Monoclinic Rb2Bi2Co2O7 from first principles

The starting structure is that of K2Sb2Al2O7 (P-3m1), with Al replaced by Co, Sb replaced by Bi, and K replaced by Rb.

Method
VASP relaxed the atoms and the lattice in PBE+U, with PBE PAW potentials (O, Co, Rb_sv, Bi), a 520 eV cutoff, Gaussian smearing of 0.05 eV, U = 3.32 eV on Co d and 4×3×2 k-points along the computed cell's own vectors. r2SCAN was run once at that geometry, with no U, from the same starting spins. The spins are collinear and spin–orbit coupling is left out, so no moment has an orbital part. An atom's moment is the part within a sphere round it, so the atoms' moments needn't add up to the cell's. In a test, such moments on V to Ni lay typically 0.2 to 0.4 μB from measured ordered moments. In a test, a search of spin orders like the one below ended with antiparallel spins for three in four known antiferromagnets, and with parallel ones for seven in eight ferromagnets.

Computing times, on virtual CPUs of a shared Intel Xeon server
Method | k-points | Work | Runs | Total CPU time
PBE+U (VASP) | 4×3×2 | 1 cell of 26 atoms, relaxed | 20 | 20 h
r2SCAN (VASP) | 4×3×2 | 1 cell of 26 atoms, fixed geometry | 1 | 6.6 h
A total includes any relaxation, mostly from another method's geometry, and further runs for band edges, spin states, other properties or references, whose cells and meshes can differ.

A machine-learned potential finds that the relaxed structure, once disturbed, distorts and gains about 7 meV per atom or more. The PBE+U formation energy is against the pure elements, each relaxed by the same method but with no U on Co. It includes the fitted corrections of Wang et al. (2021) that the Materials Project uses: −0.687 eV for each O and −1.638 eV for each Co. In a test on known compounds, such values lay typically 0.05 eV per atom from measured enthalpies, and over 0.18 in one case of ten. It doesn't show whether the crystal is stable against other compounds.

Results
Property | Method and value
Net spin moment of the 26-atom cell | PBE+U gives 0.00 μB, r2SCAN gives 0.00 μB
Formation energy | PBE+U gives −1.536 eV/atom
Volume | PBE+U gives 20.70 Å³ per atom

In PBE+U the state given has antiparallel spins that cancel, and a gap at the computed k-points. Its spins started with sizes of 0.6 μB on Co. The cell was doubled to hold this order. The crystal was first relaxed from a start with parallel spins, and two other patterns of signs were then tried at that geometry. The lower lay 177 meV per atom of Co below the first state, so it was relaxed in its turn and is the one given. The first had parallel spins, with a net moment of 16.00 μB for this cell. An order that wasn't tried may lie lower. The relaxation kept the symmetry of the atoms and their starting spins. Any distortions of under 0.02 Å were then averaged out. The crystal started in the space group P-3m1 and ended in C2/m. That change may belong to this one state at 0 K, and need not be seen in a sample.

Structure
The crystal is monoclinic (C2/m). Its 26-atom cell in JSON:
{"lattice_angstrom": [[-6.0729, 0.0, 0.0], [0.0, 0.1997, -8.6333], [0.0, -10.2686, 0.2425]], "species": ["O", "O", "O", "O", "O", "O", "O", "O", "O", "O", "O", "O", "O", "O", "Co", "Co", "Co", "Co", "Rb", "Rb", "Rb", "Rb", "Bi", "Bi", "Bi", "Bi"], "fractional": [[0.5, 0.712, 0.6746], [0.0, 0.288, 0.8254], [0.2457, 0.2856, 0.5752], [0.7457, 0.7144, 0.9248], [0.0, 0.0, 0.0], [0.2543, 0.7144, 0.9248], [0.7543, 0.2856, 0.5752], [0.0, 0.712, 0.1746], [0.5, 0.288, 0.3254], [0.7457, 0.2856, 0.0752], [0.2457, 0.7144, 0.4248], [0.5, 0.0, 0.5], [0.7543, 0.7144, 0.4248], [0.2543, 0.2856, 0.0752], [0.0, 0.7906, 0.0097], [0.0, 0.2094, 0.9903], [0.5, 0.7906, 0.5097], [0.5, 0.2094, 0.4903], [0.0, 0.5914, 0.6718], [0.5, 0.4086, 0.8282], [0.5, 0.5914, 0.1718], [0.0, 0.4086, 0.3282], [0.0, 0.1478, 0.6523], [0.5, 0.8522, 0.8477], [0.5, 0.1478, 0.1523], [0.0, 0.8522, 0.3477]]}

Spin moments in μB, in the same order of atoms:
PBE+U: −0.16 −0.16 0.14 0.14 0.00 0.14 0.14 0.16 0.16 −0.14 −0.14 0.00 −0.14 −0.14 2.94 −2.94 −2.94 2.94 0.00 0.00 0.00 0.00 0.02 0.02 −0.02 −0.02
r2SCAN: −0.18 −0.18 0.16 0.16 0.00 0.16 0.16 0.18 0.18 −0.16 −0.16 0.00 −0.16 −0.16 2.87 −2.87 −2.87 2.87 0.00 0.00 0.00 0.00 0.02 0.02 −0.02 −0.02